Relaxed structures: CaLaFe2O6

In CaLaFe2O6, one La atom in 4 was replaced by Sc or Y. All runs used one cell of 40 atoms, in which the atoms and the lattice relaxed.

CaLaFe2O6 (Pmn21), spin-polarized, relaxed in r2SCAN:
{"group": "Pmn2_1", "cell": {"a": 7.674, "b": 5.45, "c": 5.432}, "sites": [["Ca", "2a", 0, 0.2131, 0.9981], ["Fe", "4b", 0.2494, 0.2504, 0.4903], ["La", "2a", 0, 0.7253, 0.486], ["O", "2a", 0, 0.259, 0.5612], ["O", "2a", 0, 0.7634, 0.9308], ["O", "4b", 0.2127, 0.4659, 0.2063], ["O", "4b", 0.2183, 0.9718, 0.2677]]}

CaLaFe2O6 (Pmn21), spin-polarized, relaxed in PBEsol (doubtful):
{"group": "Pmn2_1", "cell": {"a": 7.535, "b": 5.338, "c": 5.345}, "sites": [["Ca", "2a", 0, 0.7791, 0.004], ["Fe", "4b", 0.2496, 0.7493, 0.5098], ["La", "2a", 0, 0.2675, 0.5123], ["O", "2a", 0, 0.2421, 0.0575], ["O", "2a", 0, 0.7454, 0.4494], ["O", "4b", 0.2186, 0.528, 0.788], ["O", "4b", 0.2247, 0.0215, 0.7384]]}

CaLaFe2O6 (Pmn21), spin-polarized, relaxed in HSE06:
{"group": "Pmn2_1", "cell": {"a": 7.687, "b": 5.465, "c": 5.429}, "sites": [["Ca", "2a", 0, 0.2113, 0.9985], ["Fe", "4b", 0.2494, 0.2498, 0.4902], ["La", "2a", 0, 0.7212, 0.4846], ["O", "2a", 0, 0.2617, 0.5633], ["O", "2a", 0, 0.7651, 0.9267], ["O", "4b", 0.2115, 0.4646, 0.2061], ["O", "4b", 0.2161, 0.969, 0.2694]]}

Sc substituting for La in CaLaFe2O6 (Pmn21), 1 in 4, spin-polarized, relaxed in r2SCAN:
40
Lattice="0 5.4661 5.3739 0 -5.4578 5.3655 7.6266 0 0" pbc="T T T"
O 2.204 -0.237 1.208
O 5.423 -0.237 1.208
O 0 -1.529 2.319
Fe 1.875 -1.341 2.734
Fe 5.752 -1.341 2.734
Ca 3.813 1.096 2.657
Sc 0 1.714 2.888
O 3.813 -1.258 3.131
O 1.462 0.327 3.753
O 6.165 0.327 3.753
O 1.561 2.923 4.231
O 6.066 2.923 4.231
O 1.599 -2.507 4.296
O 6.028 -2.507 4.296
O 3.813 1.343 4.984
O 3.813 -4.058 5.05
Ca 0 -1.09 5.339
Fe 1.891 1.366 5.372
Fe 5.736 1.366 5.372
La 3.813 3.915 5.426
Ca 0 4.341 5.413
Fe 1.877 -4.101 5.492
Fe 5.75 -4.101 5.492
La 3.813 -1.567 5.503
O 0 1.349 5.742
O 0 -4.181 6.133
O 2.062 -0.189 6.557
O 5.564 -0.189 6.557
O 2.225 2.512 6.931
O 5.401 2.512 6.931
O 2.238 -2.939 6.986
O 5.388 -2.939 6.986
O 0 -1.597 7.691
Fe 1.878 -1.37 8.095
Fe 5.749 -1.37 8.095
Ca 3.813 1.188 8.09
La 0 1.539 8.101
O 3.813 -1.206 8.397
O 1.58 0.179 9.327
O 6.047 0.179 9.327

Sc substituting for La in CaLaFe2O6 (Pmn21), 1 in 4, spin-polarized, relaxed in PBEsol (doubtful):
40
Lattice="0 5.3361 5.2865 0 -5.3439 5.2945 7.4897 0 0" pbc="T T T"
O 2.12 -0.201 1.206
O 5.37 -0.201 1.206
O 0 -1.479 2.344
Ca 3.745 1.091 2.625
Fe 1.846 -1.329 2.69
Fe 5.643 -1.329 2.69
Sc 0 1.683 2.861
O 3.745 -1.26 3.038
O 1.479 0.266 3.722
O 6.01 0.266 3.722
O 1.563 2.816 4.142
O 5.927 2.816 4.142
O 1.61 -2.5 4.22
O 5.879 -2.5 4.22
O 3.745 -4.002 5.034
O 3.745 1.283 4.959
Ca 0 -1.109 5.258
Fe 1.862 1.326 5.296
Fe 5.628 1.326 5.296
La 3.745 3.852 5.321
Ca 0 4.203 5.345
Fe 1.846 -4.019 5.41
Fe 5.644 -4.019 5.41
La 3.745 -1.504 5.42
O 0 1.346 5.601
O 0 -4.06 5.972
O 1.988 -0.149 6.487
O 5.502 -0.149 6.487
O 2.154 2.488 6.815
O 5.336 2.488 6.815
O 2.151 -2.863 6.87
O 5.339 -2.863 6.87
O 0 -1.535 7.629
Fe 1.857 -1.346 7.973
Fe 5.633 -1.346 7.973
Ca 3.745 1.191 7.984
La 0 1.445 7.969
O 3.745 -1.216 8.214
O 1.603 0.128 9.206
O 5.886 0.128 9.206

Y substituting for La in CaLaFe2O6 (Pmn21), 1 in 4, spin-polarized, relaxed in r2SCAN:
40
Lattice="0 5.4682 5.4041 0 -5.4548 5.3906 7.6482 0 0" pbc="T T T"
O 2.186 -0.207 1.222
O 5.462 -0.207 1.222
O 0 -1.487 2.342
Fe 1.893 -1.351 2.749
Fe 5.756 -1.351 2.749
Ca 3.824 1.12 2.687
Y 0 1.664 2.834
O 3.824 -1.265 3.122
O 1.554 0.244 3.854
O 6.094 0.244 3.854
O 1.616 -2.52 4.312
O 6.032 -2.52 4.312
O 1.585 2.931 4.274
O 6.064 2.931 4.274
O 3.824 1.387 5.027
O 3.824 -4.036 5.084
Ca 0 -1.105 5.372
Fe 1.907 1.369 5.423
Fe 5.741 1.369 5.423
Ca 0 4.331 5.435
Fe 1.898 -4.097 5.483
Fe 5.751 -4.097 5.483
La 3.824 -1.542 5.506
La 3.824 3.932 5.469
O 0 1.326 5.778
O 0 -4.186 5.941
O 2.121 -0.173 6.611
O 5.527 -0.173 6.611
O 2.183 -2.948 7.027
O 5.465 -2.948 7.027
O 2.223 2.53 6.986
O 5.426 2.53 6.986
O 0 -1.466 7.745
Fe 1.897 -1.352 8.143
Fe 5.751 -1.352 8.143
Ca 3.824 1.178 8.126
La 0 1.532 8.16
O 3.824 -1.254 8.446
O 1.643 0.184 9.351
O 6.005 0.184 9.351

Y substituting for La in CaLaFe2O6 (Pmn21), 1 in 4, spin-polarized, relaxed in PBEsol (doubtful):
40
Lattice="0 5.3459 5.317 0 -5.339 5.31 7.5145 0 0" pbc="T T T"
O 2.103 -0.17 1.228
O 5.412 -0.17 1.228
O 0 -1.421 2.364
Fe 1.862 -1.331 2.705
Fe 5.652 -1.331 2.705
Ca 3.757 1.124 2.656
Y 0 1.598 2.779
O 3.757 -1.266 3.02
O 1.573 0.201 3.824
O 5.942 0.201 3.824
O 1.628 -2.499 4.222
O 5.887 -2.499 4.222
O 1.601 2.835 4.186
O 5.914 2.835 4.186
O 3.757 1.325 5.006
O 3.757 -3.975 5.057
Ca 0 -1.118 5.298
Fe 1.874 1.338 5.342
Fe 5.64 1.338 5.342
Fe 1.866 -4.011 5.393
Fe 5.648 -4.011 5.393
La 3.757 -1.477 5.418
La 3.757 3.876 5.366
Ca 0 4.197 5.358
O 0 1.331 5.633
O 0 -4.065 5.78
O 2.037 -0.137 6.536
O 5.478 -0.137 6.536
O 2.104 -2.862 6.896
O 5.411 -2.862 6.896
O 2.146 2.504 6.857
O 5.368 2.504 6.857
O 0 -1.414 7.68
Fe 1.871 -1.329 8.015
Fe 5.644 -1.329 8.015
Ca 3.757 1.184 8.01
La 0 1.455 8.025
O 3.757 -1.259 8.251
O 1.664 0.143 9.228
O 5.85 0.143 9.228
